Relaxed structures: SnGe5Si2

In SnGe5Si2, every Sn atom was replaced by C or Pb. Each began in the structure of SnGe5Si2, and the atoms and the lattice relaxed within its symmetry.

SnGe5Si2 (P3m1), relaxed in r2SCAN:
{"group": "P3m1", "cell": {"a": 4.037, "c": 13.3}, "sites": [["Ge", "1a", 0, 0, 0.895], ["Ge", "1b", "1/3", "2/3", 0.1712], ["Ge", "1b", "1/3", "2/3", 0.3563], ["Ge", "1c", "2/3", "1/3", 0.6471], ["Ge", "1c", "2/3", "1/3", 0.8338], ["Si", "1a", 0, 0, 0.4134], ["Si", "1a", 0, 0, 0.5899], ["Sn", "1a", 0, 0, 0.0932]]}

SnGe5Si2 (P3m1), relaxed in PBEsol:
{"group": "P3m1", "cell": {"a": 4.029, "c": 13.294}, "sites": [["Ge", "1a", 0, 0, 0.8946], ["Ge", "1b", "1/3", "2/3", 0.172], ["Ge", "1b", "1/3", "2/3", 0.3572], ["Ge", "1c", "2/3", "1/3", 0.6466], ["Ge", "1c", "2/3", "1/3", 0.8334], ["Si", "1a", 0, 0, 0.4138], ["Si", "1a", 0, 0, 0.59], ["Sn", "1a", 0, 0, 0.0923]]}

CGe5Si2 (P3m1), relaxed in r2SCAN:
{"group": "P3m1", "cell": {"a": 3.791, "c": 12.466}, "sites": [["C", "1a", 0, 0, 0.0897], ["Ge", "1a", 0, 0, 0.9305], ["Ge", "1b", "1/3", "2/3", 0.1366], ["Ge", "1b", "1/3", "2/3", 0.3348], ["Ge", "1c", "2/3", "1/3", 0.6594], ["Ge", "1c", "2/3", "1/3", 0.8552], ["Si", "1a", 0, 0, 0.403], ["Si", "1a", 0, 0, 0.5908]]}

CGe5Si2 (P3m1), relaxed in PBEsol:
{"group": "P3m1", "cell": {"a": 3.781, "c": 12.475}, "sites": [["C", "1a", 0, 0, 0.0909], ["Ge", "1a", 0, 0, 0.9322], ["Ge", "1b", "1/3", "2/3", 0.1358], ["Ge", "1b", "1/3", "2/3", 0.3339], ["Ge", "1c", "2/3", "1/3", 0.6595], ["Ge", "1c", "2/3", "1/3", 0.8548], ["Si", "1a", 0, 0, 0.4028], ["Si", "1a", 0, 0, 0.5901]]}

PbGe5Si2 (P3m1), relaxed in PBEsol:
{"group": "P3m1", "cell": {"a": 4.042, "c": 13.517}, "sites": [["Ge", "1a", 0, 0, 0.889], ["Ge", "1b", "1/3", "2/3", 0.1792], ["Ge", "1b", "1/3", "2/3", 0.3614], ["Ge", "1c", "2/3", "1/3", 0.645], ["Ge", "1c", "2/3", "1/3", 0.8293], ["Pb", "1a", 0, 0, 0.0895], ["Si", "1a", 0, 0, 0.4167], ["Si", "1a", 0, 0, 0.5898]]}
